Relaxed structures: Ga4PAsSb2

Shear strain was applied to Ga4PAsSb2 between [001] and [010]. The strain is the decrease of the right angle between them, in hundredths of a radian. Indices refer to the conventional cell of the ordered crystal (Cm). On the hexagonal axes of the simpler crystal in which P and As aren't told apart, [001] is of the type <10-10> and [010] is of the type <11-20>. Only the atoms relaxed in the strained cells.

Ga4PAsSb2 (Cm), relaxed in r2SCAN (VASP):
{"group": "Cm", "cell": {"a": 13.751, "b": 4.137, "c": 7.168, "beta": 100.01}, "sites": [["As", "2a", 0.3131, 0.5, 0.9377], ["Ga", "2a", 0.2584, 0, 0.745], ["Ga", "2a", 0.259, 0.5, 0.2608], ["Ga", "2a", 0.487, 0, 0.4964], ["Ga", "2a", 0.4939, 0.5, 0.9971], ["P", "2a", 0.3128, 0, 0.4378], ["Sb", "2a", 0.0624, 0, 0.6844], ["Sb", "2a", 0.0634, 0.5, 0.1909]]}

Ga4PAsSb2 (Cm), relaxed in PBEsol (VASP):
{"group": "Cm", "cell": {"a": 13.715, "b": 4.125, "c": 7.147, "beta": 100.0}, "sites": [["As", "2a", 0.3128, 0.5, 0.9377], ["Ga", "2a", 0.2588, 0, 0.7448], ["Ga", "2a", 0.2593, 0.5, 0.2611], ["Ga", "2a", 0.4865, 0, 0.4964], ["Ga", "2a", 0.4938, 0.5, 0.9971], ["P", "2a", 0.3123, 0, 0.4374], ["Sb", "2a", 0.0627, 0, 0.6842], ["Sb", "2a", 0.0638, 0.5, 0.1914]]}

Ga4PAsSb2 (Cm), +2.25% shear strain between [001] and [010], relaxed in r2SCAN (VASP):
8
Lattice="-1.2179 -2.0817 -6.7711 -1.1714 2.0548 -6.7711 7.1678 0.0806 -0.0004" pbc="T T T"
Ga 4.772 0.066 -13.459
As 4.779 0.047 -11.011
Ga 0.055 0.005 -10.279
Sb 0.022 -0.007 -7.63
Ga 2.394 0.035 -6.596
P 2.391 0.024 -4.236
Ga 4.722 0.056 -3.5
Sb 4.757 0.044 -0.845

Ga4PAsSb2 (Cm), +2.25% shear strain between [001] and [010], relaxed in PBEsol (VASP):
8
Lattice="-1.2145 -2.0757 -6.7533 -1.1681 2.0489 -6.7533 7.1468 0.0804 -0.0003" pbc="T T T"
Ga 4.759 0.066 -13.424
As 4.765 0.046 -10.978
Ga 0.056 0.006 -10.256
Sb 0.025 -0.008 -7.615
Ga 2.388 0.036 -6.571
P 2.382 0.023 -4.218
Ga 4.706 0.057 -3.495
Sb 4.741 0.043 -0.847

Ga4PAsSb2 (Cm), +4.5% shear strain between [001] and [010], relaxed in r2SCAN (VASP):
8
Lattice="-1.2412 -2.0952 -6.7711 -1.1481 2.0414 -6.7711 7.1678 0.1612 -0.0004" pbc="T T T"
Ga 4.772 0.131 -13.459
As 4.779 0.093 -11.011
Ga 0.055 0.01 -10.279
Sb 0.023 -0.014 -7.631
Ga 2.394 0.071 -6.595
P 2.391 0.048 -4.236
Ga 4.721 0.112 -3.5
Sb 4.757 0.088 -0.845

Ga4PAsSb2 (Cm), +4.5% shear strain between [001] and [010], relaxed in PBEsol (VASP):
8
Lattice="-1.2377 -2.0891 -6.7533 -1.1449 2.0355 -6.7533 7.1468 0.1608 -0.0003" pbc="T T T"
Ga 4.759 0.127 -13.423
As 4.764 0.092 -10.978
Ga 0.054 0.013 -10.257
Sb 0.027 -0.02 -7.615
Ga 2.389 0.074 -6.57
P 2.381 0.047 -4.218
Ga 4.704 0.114 -3.496
Sb 4.742 0.088 -0.847

Ga4PAsSb2 (Cm), +6.75% shear strain between [001] and [010], relaxed in r2SCAN (VASP):
8
Lattice="-1.2645 -2.1086 -6.7711 -1.1248 2.0279 -6.7711 7.1678 0.2419 -0.0004" pbc="T T T"
As 4.779 0.141 -11.011
Ga 0.052 0.015 -10.28
Sb 0.025 -0.024 -7.631
Ga 5.898 -1.835 -6.687
Ga 2.395 0.107 -6.594
P 2.39 0.072 -4.236
Ga 4.719 0.169 -3.5
Sb 4.759 0.133 -0.846

Ga4PAsSb2 (Cm), +6.75% shear strain between [001] and [010], relaxed in PBEsol (VASP):
8
Lattice="-1.2609 -2.1025 -6.7533 -1.1217 2.0221 -6.7533 7.1468 0.2412 -0.0003" pbc="T T T"
As 4.764 0.139 -10.978
Ga 0.052 0.02 -10.258
Sb 0.028 -0.029 -7.616
Ga 5.882 -1.831 -6.668
Ga 2.391 0.109 -6.569
P 2.38 0.071 -4.218
Ga 4.701 0.172 -3.497
Sb 4.744 0.13 -0.848
